Crystal record: YScW10 (C2/m)

This crystal was built from ScMo5 (Cmmm) by replacing Mo by W, then replacing 50% of the Sc by Y in an ordered pattern.

Structure relaxed by r2SCAN in a DFT program. Relaxed separately: the hybrid HSE06, PBEsol and the machine-learned potential PET-MAD-S 1.6.

Computing times, on virtual CPUs of a shared AMD EPYC server
Method | k-points | One run
r2SCAN | 7×6×6 | 2 min on 1 CPU
PBEsol | 7×6×6 | 93 s on 1 CPU
r2SCAN+SOC | 7×6×6 | 85 s on 6 CPUs
HSE06 | 7×6×6 | 60 s on 12 CPUs
PET-MAD-S 1.6 | n/a | under 1 s on 1 CPU
One run is the wall time to compute the 12-atom cell from scratch, at fixed geometry with those k-points, plus any analysis of its bands, orbitals and charges, which differs between methods.

HSE06 tends to make a metal's bands too wide and its moments too large, so a GGA is often nearer to measurement. The density of states is a broadened average over interpolated bands, and can be 20% or more from the value at the Fermi level itself.

Formation energy (eV/atom): r2SCAN gives 0.240, HSE06 gives 0.282, PBEsol gives 0.198, PET-MAD-S 1.6 gives 0.181
Volume per atom (Å³): r2SCAN gives 16.79, HSE06 gives 16.70, PBEsol gives 16.47, PET-MAD-S 1.6 gives 16.90
Bulk modulus (GPa): PBEsol gives 239, PET-MAD-S 1.6 gives 206
Density of states within 0.4 eV of E_F (states/eV per atom): r2SCAN gives 0.63, HSE06 gives 0.52, PBEsol gives 0.65
Shear modulus (GPa): PBEsol gives 105, PET-MAD-S 1.6 gives 109
Debye temperature from elasticity (K): PBEsol gives 330, PET-MAD-S 1.6 gives 335

It has no band gap in r2SCAN, and the states at the Fermi level are mainly W d. It has none in HSE06 either.

At 0 K, r2SCAN finds no imaginary vibration at the zone centre. In r2SCAN it is unstable against its elements.

data_YScW10
_symmetry_space_group_name_H-M 'C2/m'
_symmetry_Int_Tables_number 12
_cell_length_a 9.026
_cell_length_b 9.113
_cell_length_c 5.395
_cell_angle_alpha 90
_cell_angle_beta 114.72
_cell_angle_gamma 90
loop_
_atom_site_label
_atom_site_fract_x
_atom_site_fract_y
_atom_site_fract_z
Y1 0 0 0
Sc1 0 0.5 0
W1 0.25 0.25 0
W2 0.1644 0 0.6507
W3 0.3404 0 0.355
W4 0.0867 0.2521 0.3465